Relaxed structures: U2Pd2Sn

Films of U2Pd2Sn with (100) faces were cut to different thicknesses. Each has the bulk's composition, and bare surfaces. The in-plane lattice was held at the bulk's, and all atoms relaxed.

U2Pd2Sn (P4/mbm), spin-polarized, relaxed in PBEsol (VASP):
{"group": "P4/mbm", "cell": {"a": 7.438, "c": 3.795}, "sites": [["Pd", "4h", 0.1315, 0.3685, 0.5], ["Sn", "2b", 0, 0, 0.5], ["U", "4g", 0.1707, 0.6707, 0]]}

The (100) surface of U2Pd2Sn (P4/mbm), 3.7 Å film, spin-polarized, relaxed in PBEsol (VASP):
5
Lattice="7.4381 0 0 0 3.7955 0 0 0 15.5392" pbc="T T F"
Pd 1.052 1.898 6.396
U 6.278 0 7.173
Sn 3.719 1.898 7.77
U 1.16 0 8.366
Pd 6.386 1.898 9.143

The (100) surface of U2Pd2Sn (P4/mbm), 7.4 Å film, spin-polarized, relaxed in PBEsol (VASP):
10
Lattice="7.4381 0 0 0 3.7955 0 0 0 19.2585" pbc="T T F"
U 6.168 0 6.762
Pd 0.966 1.898 6.871
Sn 3.707 1.898 7.681
Pd 6.468 1.898 8.854
U 1.286 0 8.992
U 5.005 0 10.267
Pd 2.749 1.898 10.405
Sn 7.427 1.898 11.577
Pd 4.685 1.898 12.387
U 2.449 0 12.496

The (100) surface of U2Pd2Sn (P4/mbm), 11.2 Å film, spin-polarized, relaxed in PBEsol (VASP):
15
Lattice="7.4381 0 0 0 3.7955 0 0 0 22.9778" pbc="T T F"
U 6.123 0 6.744
Pd 0.933 1.898 6.872
Sn 3.661 1.898 7.699
Pd 6.428 1.898 8.815
U 1.276 0 9.004
U 4.954 0 10.255
Pd 2.741 1.898 10.476
Sn 0 1.898 11.489
Pd 4.697 1.898 12.502
U 2.484 0 12.723
U 6.162 0 13.974
Pd 1.01 1.898 14.163
Sn 3.778 1.898 15.279
Pd 6.505 1.898 16.106
U 1.315 0 16.233
